Relaxed structures: Ti3SeS2

The amount of V in Ti3SeS2 was varied, by putting it in place of one Ti atom (next to 3 S and 3 Se) in cells of 24 and 12 atoms. In each cell the atoms and the lattice relaxed.

V substituting for Ti (next to 3 S and 3 Se) in Ti3SeS2 (P-6m2), 8.33% V, relaxed in PBE (VASP):
{"group": "P3m1", "cell": {"a": 6.624, "c": 9.801}, "sites": [["S", "1c", "2/3", "1/3", 0.1628], ["S", "1c", "2/3", "1/3", 0.8376], ["S", "3d", 0.1655, 0.3311, 0.1642], ["S", "3d", 0.1665, 0.3331, 0.8376], ["Se", "1c", "2/3", "1/3", 0.4989], ["Se", "3d", 0.1656, 0.3311, 0.4979], ["Ti", "1a", 0, 0, 0.0011], ["Ti", "1a", 0, 0, 0.6772], ["Ti", "3d", 0.0013, 0.5007, 0.3231], ["Ti", "3d", 0.5002, 0.0004, 0.001], ["Ti", "3d", 0.5005, 0.001, 0.6761], ["V", "1a", 0, 0, 0.3225]]}

V substituting for Ti (next to 3 S and 3 Se) in Ti3SeS2 (P-6m2), 16.7% V, relaxed in PBE (VASP):
12
Lattice="0 1.6526 -2.8624 0 1.6526 2.8624 19.5235 0 0" pbc="T T T"
Ti 0.081 1.653 -0.954
V 3.148 1.653 -0.954
Ti 6.537 1.653 -0.954
Ti 9.725 1.653 -0.954
Ti 12.915 1.653 -0.954
Ti 16.409 1.653 -0.954
S 1.648 0 0
Se 4.808 0 0
S 8.126 0 0
S 11.33 0 0
Se 14.662 0 0
S 17.989 0 0
